Relaxed structures: Zr2WTiTe8

In Zr2WTiTe8, one Zr atom in 6 was replaced by Sc or Ta. All runs used one cell of 36 atoms, in which the atoms and the lattice relaxed.

Zr2WTiTe8 (P-1), relaxed in r2SCAN+rVV10:
{"group": "P-1", "cell": {"a": 6.578, "b": 7.617, "c": 7.756, "alpha": 119.36, "beta": 90.09, "gamma": 90.08}, "sites": [["Te", "2i", 0.1555, 0.3774, 0.2578], ["Te", "2i", 0.1556, 0.8806, 0.2576], ["Te", "2i", 0.3212, 0.8651, 0.7297], ["Te", "2i", 0.3229, 0.3673, 0.7347], ["Ti", "1c", 0, 0.5, 0], ["W", "1a", 0, 0, 0], ["Zr", "2i", 0.4999, 0.2451, 0.0001]]}

Zr2WTiTe8 (P-1), relaxed in rVV10:
{"group": "P-1", "cell": {"a": 6.661, "b": 7.716, "c": 7.771, "alpha": 60.36, "beta": 90.0, "gamma": 89.86}, "sites": [["Te", "2i", 0.1559, 0.62, 0.262], ["Te", "2i", 0.1561, 0.1181, 0.2617], ["Te", "2i", 0.3223, 0.1371, 0.7249], ["Te", "2i", 0.3238, 0.6342, 0.7314], ["Ti", "1c", 0, 0.5, 0], ["W", "1a", 0, 0, 0], ["Zr", "2i", 0.4998, 0.7554, 0.0001]]}

Sc substituting for Zr in Zr2WTiTe8 (P-1), 1 in 6, relaxed in r2SCAN+rVV10:
36
Lattice="-0.0197 7.6136 6.6039 -6.7515 -3.8235 6.6274 6.7103 -3.8225 6.6177" pbc="T T T"
Zr 0.004 -1.859 3.322
Zr -0.008 1.895 3.27
Te -1.835 0.027 4.474
Te 1.684 -1.859 5.604
Te 1.767 1.939 5.566
W -0.02 0.212 6.538
Ti -0.021 -3.815 6.631
Ti -0.017 3.873 6.586
W -0.026 7.59 6.603
Te -1.68 -1.85 7.622
Te -1.778 1.948 7.621
Te -1.77 5.718 7.637
Te 4.942 -1.959 7.655
Te -4.935 -3.817 8.744
Te 1.734 -0.015 8.726
Te 1.752 3.826 8.739
Te 1.752 -3.845 8.756
Te -4.95 -0.035 8.773
Sc -0.037 -1.936 9.927
Zr -0.024 1.851 9.929
Te -1.823 -3.865 11.118
Te -1.795 -0.049 11.119
Te 4.89 0.005 11.07
Te -1.812 3.813 11.079
Te 4.874 3.78 11.099
Te 1.704 -5.755 12.216
Te 1.689 -1.963 12.228
Te 1.651 1.823 12.222
Te -4.999 1.918 12.192
Ti -0.048 -3.904 13.247
W -0.035 -0.207 13.342
Te -1.741 1.844 14.239
Te -1.832 -1.959 14.283
Te 1.784 -0.047 15.387
Zr -0.063 1.836 16.545
Zr -0.053 -1.918 16.553

Sc substituting for Zr in Zr2WTiTe8 (P-1), 1 in 6, relaxed in rVV10:
36
Lattice="-0.0157 7.7095 6.6801 -6.7483 -3.8731 6.7014 6.717 -3.8732 6.7012" pbc="T T T"
Zr 0.008 -1.869 3.344
Zr -0.004 1.915 3.306
Te -1.873 0.022 4.511
Te 1.804 1.97 5.621
Te 1.708 -1.893 5.662
W -0.019 0.215 6.582
Ti -0.017 3.923 6.649
W -0.019 7.689 6.668
Te -1.691 -1.883 7.714
Te -1.801 1.974 7.706
Te -1.794 5.787 7.725
Te 4.922 -1.983 7.755
Te -4.891 -3.862 8.844
Te 1.758 -0.024 8.827
Te 1.781 3.877 8.837
Te 1.77 -3.899 8.87
Te -4.918 -0.035 8.882
Zr -0.013 1.881 10.023
Sc -0.033 -1.963 10.051
Te -1.832 -3.915 11.249
Te 4.871 0.001 11.196
Te 4.839 3.822 11.234
Te -1.818 3.861 11.203
Te -1.796 -0.043 11.25
Te -4.958 1.935 12.325
Te 1.747 -5.825 12.359
Te 1.712 -1.99 12.372
Te 1.678 1.847 12.359
Ti -0.033 -3.957 13.418
Ti -0.03 3.829 13.389
W -0.027 -0.206 13.546
Te -1.764 1.868 14.422
Te -1.852 -1.996 14.464
Te 1.837 -0.049 15.587
Zr -0.042 -1.942 16.76
Zr -0.055 1.839 16.756

Ta substituting for Zr in Zr2WTiTe8 (P-1), 1 in 6, relaxed in r2SCAN+rVV10:
36
Lattice="-0.0096 7.5711 6.532 -6.7755 -3.786 6.5273 6.8134 -3.8195 6.5766" pbc="T T T"
Zr 0.013 1.891 3.229
Zr 0.006 -1.903 3.277
Te -1.729 -0.027 4.502
Te 1.741 -1.926 5.589
Te 1.701 1.808 5.552
Ti 0.023 3.706 6.558
W 0.004 -0.169 6.796
Te -1.686 5.725 7.534
Te 5.029 -1.84 7.575
Te -1.746 1.832 7.585
Te -1.738 -1.951 7.7
Te -4.957 -3.787 8.634
Te -4.989 0.042 8.599
Te 1.783 -3.729 8.723
Te 1.884 -0.084 8.738
Te 1.805 3.727 8.694
Zr 0.033 -5.639 9.845
Zr -0.012 1.772 9.832
Ta -0.003 -1.76 9.958
Te -1.784 -3.732 10.928
Te -1.959 -0.053 10.897
Te 5.037 -0.032 11.017
Te -1.799 3.733 10.978
Te 4.986 3.796 11.001
Te 1.882 -1.958 11.962
Te 1.841 -5.667 12.068
Te 1.765 1.834 12.059
Te -5.101 1.938 12.092
W 0.013 -0.205 12.723
Ti 0.024 -3.713 13.024
W 0.034 -7.377 13.088
Ti -0.002 3.717 13.115
Te -1.711 -1.888 14.071
Te -1.672 1.772 14.062
Te 1.764 -0.006 15.088
Zr 0.056 -1.841 16.373

Ta substituting for Zr in Zr2WTiTe8 (P-1), 1 in 6, relaxed in rVV10:
36
Lattice="-0.0049 7.6717 6.6203 -6.783 -3.8287 6.6017 6.8232 -3.8581 6.6563" pbc="T T T"
Zr 0.014 1.913 3.235
Te -1.715 -0.022 4.57
Te 1.721 1.824 5.617
Te 1.748 -1.929 5.658
Ti 0.007 -3.858 6.68
Ti 0.035 3.708 6.653
W 0.011 -0.138 6.972
Te -1.705 5.785 7.626
Te 5.006 -1.85 7.663
Te -1.79 1.866 7.703
Te -1.784 -1.966 7.799
Te -4.937 -3.84 8.731
Te -4.978 0.052 8.692
Te 1.823 -3.762 8.832
Te 1.831 3.767 8.816
Te 1.965 -0.059 8.867
Zr -0.004 5.725 9.917
Zr 0.036 -5.673 9.978
Zr -0.013 1.758 9.982
Ta -0.003 -1.744 10.063
Te -1.819 -3.763 11.049
Te -2.025 -0.043 11.031
Te -1.817 3.788 11.121
Te 4.964 3.858 11.129
Te 5.041 -0.025 11.153
Te 1.931 -1.975 12.097
Te 1.882 -5.727 12.204
Te 1.798 1.883 12.214
Te -5.09 1.956 12.24
W 0.024 -0.2 12.834
W 0.028 -7.457 13.219
Ti 0.024 -3.729 13.152
Te -1.728 -1.894 14.237
Te -1.668 1.807 14.239
Te 1.781 0.018 15.271
Zr 0.063 -1.842 16.571
